Relaxed structures: WMo4

Films of WMo4 with (010) faces were cut to different thicknesses. Each has the bulk's composition, and bare surfaces. Indices refer to the conventional cell of the ordered crystal (Fmmm). On the cubic axes of the simpler crystal in which Mo and W aren't told apart, (010) is of the type {110}. The in-plane lattice was held at the bulk's, and all atoms relaxed.

WMo4 (Fmmm), relaxed in PBEsol (VASP):
{"group": "Fmmm", "cell": {"a": 3.139, "b": 4.439, "c": 22.166}, "sites": [["Mo", "8i", 0, 0, 0.1004], ["Mo", "8i", 0, 0, 0.2998], ["W", "4b", 0, 0, 0.5]]}

The (010) surface of WMo4 (Fmmm), 4.4 Å film, relaxed in PBEsol (VASP):
10
Lattice="11.1933 0 0 -0.4401 3.1077 0 0 0 15.2197" pbc="T T F"
W 0 0 6.56
Mo 4.361 0.618 6.637
Mo 8.823 1.249 6.593
Mo 1.93 1.858 6.593
Mo 6.392 2.49 6.637
Mo 2.15 0.304 8.627
Mo 6.612 0.936 8.583
Mo 4.141 2.171 8.583
Mo 8.603 2.803 8.627
W -0.22 1.554 8.659

The (010) surface of WMo4 (Fmmm), 6.7 Å film, relaxed in PBEsol (VASP):
15
Lattice="11.1933 0 0 -0.4401 3.1077 0 0 0 17.4393" pbc="T T F"
W 0 0 6.57
Mo 4.387 0.621 6.587
Mo 8.775 1.243 6.577
Mo 1.978 1.865 6.577
Mo 6.366 2.486 6.587
Mo 2.199 0.311 8.72
Mo 6.582 0.932 8.72
W -0.22 1.554 8.72
Mo 4.171 2.176 8.72
Mo 8.554 2.796 8.72
W 0 0 10.87
Mo 4.387 0.621 10.853
Mo 8.775 1.243 10.862
Mo 1.978 1.865 10.862
Mo 6.366 2.486 10.853

The (010) surface of WMo4 (Fmmm), 8.9 Å film, relaxed in PBEsol (VASP):
20
Lattice="11.1933 0 0 -0.4401 3.1077 0 0 0 19.659" pbc="T T F"
W 0 0 6.563
Mo 4.391 0.622 6.589
Mo 8.783 1.244 6.572
Mo 1.97 1.864 6.572
Mo 6.362 2.486 6.589
Mo 2.198 0.311 8.709
Mo 6.583 0.932 8.713
W -0.22 1.554 8.715
Mo 4.17 2.176 8.713
Mo 8.556 2.797 8.709
W 0 0 10.944
Mo 4.39 0.622 10.946
Mo 8.776 1.243 10.95
Mo 1.978 1.865 10.95
Mo 6.363 2.486 10.946
Mo 2.19 0.31 13.087
Mo 6.582 0.932 13.07
W -0.22 1.554 13.096
Mo 4.171 2.176 13.07
Mo 8.563 2.798 13.087
